Crystal record: NbMnCoTl (F-43m)

This crystal was derived from NbMnCoAl (F-43m; itself made from TaFe2Al by substitution) by replacing Al by Tl.

How was it computed?
PBEsol: plane-wave DFT (our DFT code), gave the structure
SevenNet-l3i5: machine-learned potential, relaxed for itself
r2SCAN: meta-GGA DFT (our DFT code), at the PBEsol geometry

Computing times, on virtual CPUs of a shared Intel Xeon (Granite Rapids) server
Method | k-points | One run
PBEsol (our DFT code) | 11×11×11 | 78 s on 1 CPU
r2SCAN (our DFT code) | 11×11×11 | 2.5 min on 4 CPUs
HSE06 (our DFT code) | 6×6×6 | 3 min on 2 CPUs
SevenNet-l3i5 | n/a | under 1 s on 1 CPU
One run is the wall time to compute the 4-atom cell from scratch, at fixed geometry with those k-points, plus any analysis of its bands, orbitals and charges, which differs between methods.

The density of states is a broadened average over interpolated bands, and can be 20% or more from the value at the Fermi level itself. The formation energy's elemental references include antiferromagnetic fcc Mn. The Fermi velocity is from interpolated bands, which at times puts it 10 to 20% too low. Bulk NbMnCoTl was computed with parallel spins. At its relaxed geometry under PBEsol, the lower of two antiparallel starts ends about 40 meV per magnetic atom lower, so the moment, gap and stability given are not the ground state's.

Where are the atoms?
The crystal is cubic, F-43m (No. 216), with a = 6.191 Å. Its sites are Tl 4b (0, 0, 1/2); Mn 4c (1/4, 1/4, 1/4); Co 4d (1/4, 1/4, 3/4); Nb 4a (0, 0, 0).

What is known of its stability?
At 0 K, SevenNet-l3i5 finds it unstable against strain. In PBEsol it is unstable against its elements.

What does the calculation predict?
Formation energy (eV/atom): PBEsol gives 0.288, SevenNet-l3i5 gives 0.249
Spin moment per atom (μB): PBEsol gives 0.61, r2SCAN gives 1.04
Volume per atom (Å³): PBEsol gives 14.83, SevenNet-l3i5 gives 15.10
Density of states at E_F (states/eV per atom): PBEsol gives 1.21, r2SCAN gives 0.92
Mean Fermi velocity (10⁵ m/s): PBEsol gives 1.9, r2SCAN gives 2.1

It has no band gap in PBEsol, and the states at the Fermi level are mainly Mn d and Co d. LDA in the program GPAW disagrees on the spin moment per atom, giving 0.00 μB.